Relaxed structures: MnFe5Co6

One point defect at a time was put into MnFe5Co6: Fe vacancy (site 2 of 3); Mn-on-Co antisite (next to 6 Fe and 2 Mn); B interstitial. The perfect cell has 24 atoms. Its lattice was held, and the atoms relaxed.

MnFe5Co6 (Immm), spin-polarized, relaxed in r2SCAN:
{"group": "Immm", "cell": {"a": 4.022, "b": 5.686, "c": 12.058}, "sites": [["Co", "4h", 0, 0.2449, 0.5], ["Co", "8l", 0, 0.2525, 0.1685], ["Fe", "2d", 0, 0.5, 0], ["Fe", "4i", 0, 0, 0.3331], ["Fe", "4j", 0, 0.5, 0.3346], ["Mn", "2a", 0, 0, 0]]}

MnFe5Co6 (Immm), spin-polarized, relaxed in PBEsol:
{"group": "Immm", "cell": {"a": 3.97, "b": 5.616, "c": 11.906}, "sites": [["Co", "4h", 0, 0.2473, 0.5], ["Co", "8l", 0, 0.2514, 0.1677], ["Fe", "2d", 0, 0.5, 0], ["Fe", "4i", 0, 0, 0.3332], ["Fe", "4j", 0, 0.5, 0.3339], ["Mn", "2a", 0, 0, 0]]}

A neutral Fe vacancy (site 2 of 3) in MnFe5Co6 (Immm), 24-atom cell, spin-polarized, relaxed in r2SCAN:
23
Lattice="-4.0218 5.6856 0 2.0109 2.8428 -6.0288 -2.0109 -2.8428 -6.0288" pbc="T T T"
Co 0.002 1.432 -10.029
Fe -2.011 2.843 -10.043
Co -4.024 4.254 -10.029
Co -2.025 1.392 -8.061
Co -1.997 4.293 -8.061
Fe 0 0 -8.039
Fe -4.022 2.845 -8.021
Fe 0 2.841 -8.021
Co -4.025 1.385 -6.052
Co 0.004 4.301 -6.052
Fe -2.026 0.011 -6.024
Co 0.003 1.388 -6.023
Mn -2.011 2.843 -6.031
Co -4.024 4.298 -6.023
Fe -1.996 5.675 -6.024
Fe 0 0 -3.999
Co -2.008 1.412 -3.981
Fe -4.006 2.831 -4.042
Fe -0.015 2.855 -4.042
Co -2.014 4.273 -3.981
Co -0.018 1.459 -2.031
Co -4.004 4.226 -2.031
Mn 0 0 -0.013

A neutral Fe vacancy (site 2 of 3) in MnFe5Co6 (Immm), 24-atom cell, spin-polarized, relaxed in PBEsol:
23
Lattice="-3.9704 5.6161 0 1.9852 2.8081 -5.953 -1.9852 -2.8081 -5.953" pbc="T T T"
Co 0.004 1.405 -9.917
Fe -1.985 2.808 -9.917
Co -3.974 4.211 -9.917
Fe 0 0 -7.938
Co -1.997 1.388 -7.949
Fe -3.971 2.814 -7.93
Fe 0.001 2.802 -7.93
Co -1.974 4.228 -7.949
Fe -2.005 0.014 -5.95
Co -3.974 1.382 -5.972
Mn -1.985 2.808 -5.954
Co 0.003 4.234 -5.972
Fe -1.966 5.602 -5.95
Co 0.003 1.38 -5.944
Co -3.974 4.236 -5.944
Fe -3.953 2.791 -3.98
Fe -0.017 2.825 -3.98
Fe 0 0 -3.942
Co -1.982 1.404 -3.94
Co -1.989 4.212 -3.94
Co -0.016 1.436 -1.997
Co -3.955 4.181 -1.997
Mn 0 0 -0.023

A neutral Mn-on-Co antisite (next to 6 Fe and 2 Mn) in MnFe5Co6 (Immm), 24-atom cell, spin-polarized, relaxed in r2SCAN:
24
Lattice="-4.0218 5.6856 0 2.0109 2.8428 -6.0288 -2.0109 -2.8428 -6.0288" pbc="T T T"
Co 0 1.436 -10.029
Fe -2.011 2.84 -10.043
Co -4.028 4.246 -10.038
Fe -0.001 2.864 -8.055
Co -2.011 4.278 -8.069
Fe -4.02 5.665 -8.072
Co -2.005 1.412 -8.047
Fe -4.022 2.843 -8.026
Fe -2.055 -0.017 -6.029
Co -4.022 1.393 -6.029
Mn -0.001 1.394 -6.029
Mn -5.993 2.859 -6.029
Mn -2.052 2.865 -6.029
Co -4.023 4.319 -6.029
Co 0.001 4.268 -6.029
Fe -1.966 5.662 -6.029
Co -2.005 1.412 -4.01
Fe -4.022 2.843 -4.032
Fe -0.001 2.864 -4.002
Co -2.011 4.278 -3.989
Fe -4.02 5.665 -3.985
Co 0 1.436 -2.029
Fe -2.011 2.84 -2.014
Co -4.028 4.246 -2.019

A neutral Mn-on-Co antisite (next to 6 Fe and 2 Mn) in MnFe5Co6 (Immm), 24-atom cell, spin-polarized, relaxed in PBEsol:
24
Lattice="-3.9704 5.6161 0 1.9852 2.8081 -5.953 -1.9852 -2.8081 -5.953" pbc="T T T"
Co 0.001 1.411 -9.91
Fe -1.984 2.807 -9.922
Co -3.968 4.204 -9.908
Co -1.988 1.399 -7.95
Fe -0.001 0.002 -7.935
Fe -3.971 2.807 -7.93
Fe 0.001 2.806 -7.93
Co -1.986 4.22 -7.949
Fe -1.98 0.002 -5.953
Co -3.97 1.391 -5.953
Mn -0.001 1.396 -5.953
Mn -1.979 2.806 -5.953
Mn 1.979 2.804 -5.953
Co -3.97 4.22 -5.953
Co 0 4.229 -5.953
Fe -1.991 5.617 -5.953
Fe -0.001 0.002 -3.971
Co -1.988 1.399 -3.956
Fe -3.971 2.807 -3.976
Fe 0.001 2.806 -3.976
Co -1.986 4.22 -3.957
Co 0.001 1.411 -1.996
Fe -1.984 2.807 -1.984
Co -3.968 4.204 -1.998

A neutral B interstitial in MnFe5Co6 (Immm), 24-atom cell, spin-polarized, relaxed in r2SCAN:
{"group": "C2/m", "cell": {"a": 6.964, "b": 12.058, "c": 6.964, "beta": 109.45}, "sites": [["B", "2a", 0, 0, 0], ["Co", "4i", 0.1228, 0.5, 0.377], ["Co", "4i", 0.1546, 0, 0.8454], ["Co", "8j", 0.1216, 0.1677, 0.3766], ["Co", "8j", 0.125, 0.3319, 0.8769], ["Fe", "2b", 0, 0.5, 0], ["Fe", "2c", 0, 0, 0.5], ["Fe", "4g", 0, 0.1672, 0], ["Fe", "4h", 0, 0.3342, 0.5], ["Fe", "8j", 0.246, 0.3303, 0.253], ["Mn", "4i", 0.2468, 0.5, 0.7464]]}

A neutral B interstitial in MnFe5Co6 (Immm), 24-atom cell, spin-polarized, relaxed in PBEsol:
{"group": "C2/m", "cell": {"a": 6.878, "b": 11.906, "c": 6.878, "beta": 109.48}, "sites": [["B", "2a", 0, 0, 0], ["Co", "4i", 0.1208, 0.5, 0.3786], ["Co", "4i", 0.1581, 0, 0.8422], ["Co", "8j", 0.1225, 0.1669, 0.3778], ["Co", "8j", 0.1242, 0.3328, 0.8757], ["Fe", "2b", 0, 0.5, 0], ["Fe", "2c", 0, 0, 0.5], ["Fe", "4g", 0, 0.1654, 0], ["Fe", "4h", 0, 0.3343, 0.5], ["Fe", "8j", 0.2457, 0.3287, 0.2513], ["Mn", "4i", 0.2491, 0, 0.2503]]}
